Relaxed structures: BaSrAg2Te2F2

In BaSrAg2Te2F2, every Sr atom was replaced by Mg or Ca. Each began in the structure of BaSrAg2Te2F2, and the atoms and the lattice relaxed within its symmetry.

BaSrAg2Te2F2 (P4mm), relaxed in r2SCAN-L (VASP):
{"group": "P4mm", "cell": {"a": 4.435, "c": 9.741}, "sites": [["Ag", "2c", 0, 0.5, 0.0001], ["Ba", "1a", 0, 0, 0.3638], ["F", "2c", 0, 0.5, 0.515], ["Sr", "1b", 0.5, 0.5, 0.6436], ["Te", "1a", 0, 0, 0.8065], ["Te", "1b", 0.5, 0.5, 0.1948]]}

BaMgAg2Te2F2 (P4mm), unstable to distortion according to a learned potential, relaxed in PBEsol (our DFT code):
{"group": "P4mm", "cell": {"a": 4.168, "c": 9.757}, "sites": [["Ag", "2c", 0, 0.5, 0.9941], ["Ba", "1a", 0, 0, 0.3667], ["F", "2c", 0, 0.5, 0.5326], ["Mg", "1b", 0.5, 0.5, 0.6311], ["Te", "1a", 0, 0, 0.7946], ["Te", "1b", 0.5, 0.5, 0.1931]]}

BaMgAg2Te2F2 (P4mm), unstable to distortion according to a learned potential, relaxed in r2SCAN-L (VASP):
{"group": "P4mm", "cell": {"a": 4.192, "c": 10.0}, "sites": [["Ag", "2c", 0, 0.5, 0.9925], ["Ba", "1a", 0, 0, 0.3702], ["F", "2c", 0, 0.5, 0.5338], ["Mg", "1b", 0.5, 0.5, 0.6286], ["Te", "1a", 0, 0, 0.791], ["Te", "1b", 0.5, 0.5, 0.1965]]}

BaCaAg2Te2F2 (P4mm), relaxed in r2SCAN-L (VASP):
{"group": "P4mm", "cell": {"a": 4.331, "c": 9.813}, "sites": [["Ag", "2c", 0, 0.5, 0.996], ["Ba", "1a", 0, 0, 0.3668], ["Ca", "1b", 0.5, 0.5, 0.6376], ["F", "2c", 0, 0.5, 0.5239], ["Te", "1a", 0, 0, 0.7986], ["Te", "1b", 0.5, 0.5, 0.196]]}

BaCaAg2Te2F2 (P4mm), held on the lattice of BaSrAg2Te2F2, relaxed in PBEsol (our DFT code):
{"group": "P4mm", "cell": {"a": 4.39, "c": 9.481}, "sites": [["Ag", "2c", 0, 0.5, 0.9971], ["Ba", "1a", 0, 0, 0.3634], ["Ca", "1b", 0.5, 0.5, 0.6362], ["F", "2c", 0, 0.5, 0.5235], ["Te", "1a", 0, 0, 0.805], ["Te", "1b", 0.5, 0.5, 0.1932]]}

BaCaAg2Te2F2 (P4mm), held on the lattice of BaSrAg2Te2F2, relaxed in r2SCAN-L (VASP):
{"group": "P4mm", "cell": {"a": 4.436, "c": 9.741}, "sites": [["Ag", "2c", 0, 0.5, 0.9965], ["Ba", "1a", 0, 0, 0.3673], ["Ca", "1b", 0.5, 0.5, 0.6333], ["F", "2c", 0, 0.5, 0.5233], ["Te", "1a", 0, 0, 0.8017], ["Te", "1b", 0.5, 0.5, 0.1968]]}
